Computed properties of Sc3Pd2Cu (P-3m1)

The starting structure is a calculated one from the Alexandria database (agm005713599).

r2SCAN: meta-GGA DFT (our DFT code), gave the structure
HSE06: hybrid DFT (our DFT code), at the r2SCAN geometry
PBEsol: plane-wave DFT (our DFT code), relaxed for itself
MACE-MPA-0: machine-learned potential, relaxed for itself

Computing times, on virtual CPUs of a shared AMD EPYC server
Method | k-points | One run
r2SCAN (our DFT code) | 8×8×3 | 69 s on 1 CPU
r2SCAN (VASP) | 8×8×3 | not given
PBEsol (our DFT code) | 8×8×3 | 40 s on 1 CPU
r2SCAN+SOC (our DFT code) | 8×8×3 | 92 s on 2 CPUs
HSE06 (our DFT code) | 8×8×3 | 62 s on 8 CPUs
HSE12 (our DFT code) | 8×8×3 | 78 s on 8 CPUs
MACE-MPA-0 | n/a | under 1 s on 1 CPU
One run is the wall time to compute the 12-atom cell from scratch, at fixed geometry with those k-points, plus any analysis of its bands, orbitals and charges, which differs between methods.

HSE06 tends to make a metal's bands too wide and its moments too large, so a GGA is often nearer to measurement. The density of states is a broadened average over interpolated bands, and can be 20% or more from the value at the Fermi level itself.

{"space_group": "P-3m1 (No. 164)", "abc_angstrom": [4.632, 4.632, 11.366], "angles": [90, 90, 120], "sites": [["Sc", "2c", 0, 0, 0.248], ["Sc", "2d", 0.6667, 0.3333, 0.0832], ["Sc", "2d", 0.3333, 0.6667, 0.4148], ["Cu", "2d", 0.3333, 0.6667, 0.1647], ["Pd", "1a", 0, 0, 0], ["Pd", "1b", 0, 0, 0.5], ["Pd", "2d", 0.6667, 0.3333, 0.3329]]}

Formation energy (eV/atom): r2SCAN gives −0.718, PBEsol gives −0.687, MACE-MPA-0 gives −0.693
Volume per atom (Å³): r2SCAN gives 17.60, PBEsol gives 17.17, MACE-MPA-0 gives 17.94
Bulk modulus (GPa): PBEsol gives 115, MACE-MPA-0 gives 89
Density of states within 0.4 eV of E_F (states/eV per atom): r2SCAN gives 0.66, HSE06 gives 0.53, PBEsol gives 0.74
Shear modulus (GPa): PBEsol gives 39, MACE-MPA-0 gives 36
Debye temperature from elasticity (K): PBEsol gives 315, MACE-MPA-0 gives 305

It has no band gap in r2SCAN. It has none in HSE06 or HSE12 either.

At 0 K, PBEsol finds no imaginary vibration at the zone centre.